Relaxed structures: Ta4Mo2RuCo

One point defect at a time was put into Ta4Mo2RuCo: Ta vacancy (next to 1 Co, 4 Mo and 3 Ru); Mo-on-Ta antisite (next to 3 Co, 4 Mo and 1 Ru). The perfect cell has 32 atoms. Its lattice was held, and the atoms relaxed.

Ta4Mo2RuCo (R-3m), spin-polarized, relaxed in r2SCAN:
{"group": "R-3m", "cell": {"a": 4.477, "c": 21.941}, "sites": [["Co", "3a", 0, 0, 0], ["Mo", "6c", 0, 0, 0.2506], ["Ru", "3b", 0, 0, 0.5], ["Ta", "6c", 0, 0, 0.124], ["Ta", "6c", 0, 0, 0.3743]]}

A neutral Ta vacancy (next to 1 Co, 4 Mo and 3 Ru) in Ta4Mo2RuCo (R-3m), 32-atom cell, spin-polarized, relaxed in r2SCAN:
{"group": "R3m", "cell": {"a": 8.954, "c": 21.941}, "sites": [["Co", "3a", 0, 0, 0.0039], ["Co", "9b", 0.0017, 0.5009, 0.0004], ["Mo", "3a", 0, 0, 0.2518], ["Mo", "3a", 0, 0, 0.7495], ["Mo", "9b", 0.1677, 0.3354, 0.082], ["Mo", "9b", 0.1682, 0.3363, 0.5835], ["Ru", "3a", 0, 0, 0.5], ["Ru", "9b", 0.1694, 0.3388, 0.8326], ["Ta", "3a", 0, 0, 0.1245], ["Ta", "3a", 0, 0, 0.3751], ["Ta", "3a", 0, 0, 0.6258], ["Ta", "9b", 0.0014, 0.5007, 0.3732], ["Ta", "9b", 0.0031, 0.5015, 0.6242], ["Ta", "9b", 0.1678, 0.3356, 0.2097], ["Ta", "9b", 0.1695, 0.339, 0.4588]]}

A neutral Ta vacancy (next to 1 Co, 4 Mo and 3 Ru) in Ta4Mo2RuCo (R-3m), 32-atom cell, spin-polarized, relaxed in PBEsol:
{"group": "R3m", "cell": {"a": 8.891, "c": 21.763}, "sites": [["Co", "3a", 0, 0, 0.0034], ["Co", "9b", 0.0037, 0.5018, 0.0003], ["Mo", "3a", 0, 0, 0.252], ["Mo", "3a", 0, 0, 0.749], ["Mo", "9b", 0.1677, 0.3354, 0.0819], ["Mo", "9b", 0.1681, 0.3362, 0.5839], ["Ru", "3a", 0, 0, 0.4999], ["Ru", "9b", 0.1681, 0.3363, 0.8328], ["Ta", "3a", 0, 0, 0.1245], ["Ta", "3a", 0, 0, 0.3747], ["Ta", "3a", 0, 0, 0.6257], ["Ta", "9b", 0.0017, 0.5009, 0.373], ["Ta", "9b", 0.0044, 0.5022, 0.6243], ["Ta", "9b", 0.1678, 0.3356, 0.2096], ["Ta", "9b", 0.1697, 0.3393, 0.4591]]}

A neutral Mo-on-Ta antisite (next to 3 Co, 4 Mo and 1 Ru) in Ta4Mo2RuCo (R-3m), 32-atom cell, spin-polarized, relaxed in r2SCAN:
{"group": "R3m", "cell": {"a": 8.954, "c": 21.941}, "sites": [["Co", "3a", 0, 0, 0.4995], ["Co", "9b", 0.0001, 0.5001, 0.5001], ["Mo", "3a", 0, 0, 0.1259], ["Mo", "3a", 0, 0, 0.2476], ["Mo", "3a", 0, 0, 0.7504], ["Mo", "9b", 0.0002, 0.5001, 0.2495], ["Mo", "9b", 0.0042, 0.5021, 0.7511], ["Ru", "3a", 0, 0, 0.9998], ["Ru", "9b", 0.0019, 0.5009, 0.0002], ["Ta", "3a", 0, 0, 0.376], ["Ta", "3a", 0, 0, 0.6241], ["Ta", "3a", 0, 0, 0.8741], ["Ta", "9b", 0.0001, 0.5, 0.8743], ["Ta", "9b", 0.0002, 0.5001, 0.1256], ["Ta", "9b", 0.0004, 0.5002, 0.624], ["Ta", "9b", 0.167, 0.3339, 0.7094]]}

A neutral Mo-on-Ta antisite (next to 3 Co, 4 Mo and 1 Ru) in Ta4Mo2RuCo (R-3m), 32-atom cell, spin-polarized, relaxed in PBEsol:
{"group": "R3m", "cell": {"a": 8.891, "c": 21.763}, "sites": [["Co", "3a", 0, 0, 0.4993], ["Co", "9b", 0.0013, 0.5007, 0.5003], ["Mo", "3a", 0, 0, 0.1258], ["Mo", "3a", 0, 0, 0.2477], ["Mo", "3a", 0, 0, 0.7505], ["Mo", "9b", 0.0003, 0.5001, 0.2494], ["Mo", "9b", 0.0037, 0.5018, 0.7511], ["Ru", "3a", 0, 0, 0.9997], ["Ru", "9b", 0.0017, 0.5009, 0.0002], ["Ta", "3a", 0, 0, 0.3761], ["Ta", "3a", 0, 0, 0.624], ["Ta", "3a", 0, 0, 0.8741], ["Ta", "9b", 0.0002, 0.5001, 0.1257], ["Ta", "9b", 0.0002, 0.5001, 0.6239], ["Ta", "9b", 0.0008, 0.5004, 0.8741], ["Ta", "9b", 0.1671, 0.3342, 0.7096]]}
